Relaxed structures: CdSnSb2

The Cd and Sn atoms of CdSnSb2 were arranged in different patterns on the sites that they share. All patterns used one cell of 16 atoms with 8 of these sites, and the atoms and the lattice relaxed.

CdSnSb2 (Fdd2), relaxed in r2SCAN (VASP):
{"group": "Fdd2", "cell": {"a": 9.289, "b": 9.29, "c": 12.975}, "sites": [["Cd", "8a", 0, 0, 0.2501], ["Sb", "16b", 0.0007, 0.2508, 0.625], ["Sn", "8a", 0, 0, 0.7499]]}

CdSnSb2 (Fdd2), relaxed in PBEsol (VASP):
{"group": "Fdd2", "cell": {"a": 9.218, "b": 9.222, "c": 12.901}, "sites": [["Cd", "8a", 0, 0, 0.25], ["Sb", "16b", 0.0021, 0.2521, 0.625], ["Sn", "8a", 0, 0, 0.75]]}

CdSnSb2 (Pmm2), relaxed in r2SCAN (VASP):
{"group": "Pmm2", "cell": {"a": 4.612, "b": 4.612, "c": 6.574}, "sites": [["Cd", "1d", 0.5, 0.5, 0.5001], ["Sb", "1b", 0, 0.5, 0.2575], ["Sb", "1c", 0.5, 0, 0.7425], ["Sn", "1a", 0, 0, 0]]}

CdSnSb2 (Pmm2), relaxed in PBEsol (VASP):
{"group": "Pmm2", "cell": {"a": 4.591, "b": 4.591, "c": 6.505}, "sites": [["Cd", "1d", 0.5, 0.5, 0.5001], ["Sb", "1b", 0, 0.5, 0.2599], ["Sb", "1c", 0.5, 0, 0.74], ["Sn", "1a", 0, 0, 0]]}

CdSnSb2 (Pmn21), relaxed in r2SCAN (VASP):
{"group": "Pmn2_1", "cell": {"a": 4.66, "b": 9.251, "c": 6.535}, "sites": [["Cd", "2a", 0, 0.6151, 0.0209], ["Sb", "2a", 0, 0.377, 0.7521], ["Sb", "2a", 0, 0.8632, 0.7455], ["Sn", "2a", 0, 0.1231, 0.9814]]}

CdSnSb2 (Pmn21), relaxed in PBEsol (VASP):
{"group": "Pmn2_1", "cell": {"a": 4.628, "b": 9.173, "c": 6.494}, "sites": [["Cd", "2a", 0, 0.6159, 0.0202], ["Sb", "2a", 0, 0.3788, 0.7509], ["Sb", "2a", 0, 0.8612, 0.7469], ["Sn", "2a", 0, 0.1231, 0.982]]}

CdSnSb2 (Amm2), relaxed in PBEsol (VASP):
{"group": "Amm2", "cell": {"a": 9.24, "b": 9.151, "c": 13.037}, "sites": [["Cd", "4c", 0.2497, 0, 0.9923], ["Cd", "4d", 0, 0.2344, 0.7574], ["Sb", "2a", 0, 0, 0.3707], ["Sb", "2a", 0, 0, 0.8843], ["Sb", "2b", 0.5, 0, 0.3704], ["Sb", "2b", 0.5, 0, 0.8792], ["Sb", "8f", 0.2422, 0.2394, 0.1254], ["Sn", "4c", 0.2454, 0, 0.5057], ["Sn", "4e", 0.5, 0.2372, 0.7415]]}
